Magnetic moments of Na2CrFeO4 (Imma)

The starting structure is that of Li2MnFeO4 (C2/c), with Mn replaced by Cr, and Li replaced by Na.

Method
VASP relaxed the atoms and the lattice in PBE+U, with PBE PAW potentials (O, Na_pv, Cr_pv, Fe_pv), a 520 eV cutoff, Gaussian smearing of 0.05 eV, U = 3.7 eV on Cr d, U = 5.3 eV on Fe d and 5×5×5 k-points along the computed cell's own vectors. r2SCAN was run once at that geometry, with no U, from the same starting spins. Its potential for Cr has the 3p shell in the core. The spins are collinear and spin–orbit coupling is left out, so no moment has an orbital part. An atom's moment is the part within a sphere round it, so the atoms' moments needn't add up to the cell's. In a test, such moments on V to Ni lay typically 0.2 to 0.4 μB from measured ordered moments. In a test, a search of spin orders like the one below ended with antiparallel spins for three in four known antiferromagnets, and with parallel ones for seven in eight ferromagnets.

Computing times, on virtual CPUs of a shared Intel Xeon server
Method | k-points | Work | Runs | Total CPU time
PBE+U (VASP) | 5×5×5 | 1 cell of 16 atoms, relaxed | 6 | 73 min
r2SCAN (VASP) | 5×5×5 | 1 cell of 16 atoms, fixed geometry | 1 | 25 min
A total includes any relaxation, mostly from another method's geometry, and further runs for band edges, spin states, other properties or references, whose cells and meshes can differ.

The PBE+U formation energy is against the pure elements, each relaxed by the same method but with no U on Cr or Fe. It includes the fitted corrections of Wang et al. (2021) that the Materials Project uses: −0.687 eV for each O, −1.999 eV for each Cr and −2.256 eV for each Fe. In a test on known compounds, such values lay typically 0.05 eV per atom from measured enthalpies, and over 0.18 in one case of ten. It doesn't show whether the crystal is stable against other compounds.

Structure
The crystal is orthorhombic (Imma). Its 16-atom cell in extended XYZ format, in Å:
16
Lattice="4.4045 -4.4022 -0.0392 4.4045 4.4022 -0.0392 -4.3811 0 4.4438" pbc="T T T"
O 0.163 2.332 4.263
O -2.308 -0.14 4.297
O 2.075 2.332 2.324
O 4.545 -0.14 2.29
O -0.117 0.14 2.075
O 2.353 -2.332 2.041
O 6.735 0.14 0.068
O 4.265 -2.332 0.102
Na 2.202 2.201 -0.02
Na 2.214 0 2.183
Na 0.012 -2.201 2.202
Na 4.404 0 -0.039
Cr 0.012 2.201 2.202
Cr 2.202 -2.201 -0.02
Fe -2.191 0 2.222
Fe 0 0 0

Spin moments in μB, in the same order of atoms:
PBE+U: −0.09 0.01 0.09 −0.01 −0.01 0.09 0.01 −0.09 0.00 0.01 0.00 −0.01 2.94 −2.94 4.27 −4.27
r2SCAN: −0.11 0.00 0.11 0.00 0.00 0.11 0.00 −0.11 0.00 0.01 0.00 −0.01 2.87 −2.87 4.10 −4.10

Results
Net spin moment of the 16-atom cell: PBE+U gives 0.00 μB, r2SCAN gives 0.00 μB
Formation energy: PBE+U gives −2.005 eV/atom
Volume: PBE+U gives 10.68 Å³ per atom

In PBE+U the state given has antiparallel spins that cancel, and a gap at the computed k-points. Its spins started with sizes of 4 μB on Cr and 5 μB on Fe. The crystal was first relaxed from a start with parallel spins, and two other patterns of signs were then tried at that geometry. The lower lay 12 meV per atom of Cr or Fe below the first state, so it was relaxed in its turn and is the one given. The first had parallel spins, with a net moment of 16.00 μB for this cell. An order that wasn't tried may lie lower. The relaxation kept the symmetry of the atoms and their starting spins. Any distortions of under 0.02 Å were then averaged out. The crystal started in the space group C2/c and ended in Imma. That change may belong to this one state at 0 K, and need not be seen in a sample.